Relaxed structures: Mo2Pt3Pd

Films of Mo2Pt3Pd with (110) faces were cut to different thicknesses. Each has the bulk's composition, and bare surfaces. Indices refer to the conventional cell of the ordered crystal (Pmm2). The in-plane lattice was held at the bulk's, and all atoms relaxed.

Mo2Pt3Pd (Pmm2), relaxed in PBEsol (Quantum ESPRESSO):
{"group": "Pmm2", "cell": {"a": 2.74, "b": 3.924, "c": 8.232}, "sites": [["Mo", "1a", 0, 0, 0.9988], ["Mo", "1d", 0.5, 0.5, 0.4999], ["Pd", "1d", 0.5, 0.5, 0.1654], ["Pt", "1a", 0, 0, 0.3339], ["Pt", "1a", 0, 0, 0.6628], ["Pt", "1d", 0.5, 0.5, 0.8391]]}

The (110) surface of Mo2Pt3Pd (Pmm2), 4.5 Å film, relaxed in PBEsol (Quantum ESPRESSO):
12
Lattice="8.2324 0 0 0 4.7862 0 0 0 15.2477" pbc="T T F"
Pd 6.866 0.828 6.447
Pt 1.357 0.844 6.495
Pt 2.757 3.232 6.478
Pt 5.493 3.25 6.534
Mo 4.095 0.777 6.646
Mo 0.013 3.169 6.663
Mo 0.013 1.7 8.584
Mo 4.095 4.092 8.601
Pt 5.493 1.618 8.714
Pt 2.757 1.636 8.77
Pt 1.357 4.024 8.752
Pd 6.866 4.04 8.8

The (110) surface of Mo2Pt3Pd (Pmm2), 6.7 Å film, relaxed in PBEsol (Quantum ESPRESSO):
18
Lattice="8.2324 0 0 0 4.7862 0 0 0 17.4954" pbc="T T F"
Pt 1.351 0.936 6.51
Pd 6.862 0.927 6.462
Pt 2.757 3.334 6.498
Pt 5.487 3.327 6.527
Mo 4.107 0.87 6.613
Mo 0.028 3.257 6.627
Pt 2.779 1.65 8.748
Pt 5.484 1.65 8.748
Mo 8.23 1.65 8.748
Pt 1.318 4.043 8.748
Mo 4.113 4.043 8.748
Pd 6.867 4.043 8.748
Mo 0.028 0.043 10.868
Mo 4.107 2.43 10.882
Pt 1.351 2.364 10.985
Pd 6.862 2.373 11.033
Pt 2.757 4.752 10.997
Pt 5.487 4.76 10.968

The (110) surface of Mo2Pt3Pd (Pmm2), 9.0 Å film, relaxed in PBEsol (Quantum ESPRESSO):
24
Lattice="8.2324 0 0 0 4.7862 0 0 0 19.7431" pbc="T T F"
Pd 6.86 0.868 6.447
Pt 1.368 0.877 6.51
Pt 2.753 3.271 6.509
Pt 5.5 3.273 6.531
Mo 4.102 0.817 6.61
Mo 0.019 3.207 6.608
Mo 8.231 1.734 8.629
Pt 5.489 1.675 8.743
Mo 4.112 4.115 8.663
Pt 2.776 1.689 8.769
Pt 1.316 4.083 8.769
Pd 6.87 4.095 8.765
Pt 2.776 0.044 10.974
Pt 5.489 0.057 11
Pt 1.316 2.435 10.974
Pd 6.87 2.423 10.978
Mo 4.112 2.403 11.081
Mo 8.231 4.785 11.114
Mo 4.102 0.915 13.133
Mo 0.019 3.312 13.135
Pt 1.368 0.855 13.234
Pt 2.753 3.247 13.234
Pt 5.5 3.246 13.212
Pd 6.86 0.864 13.296
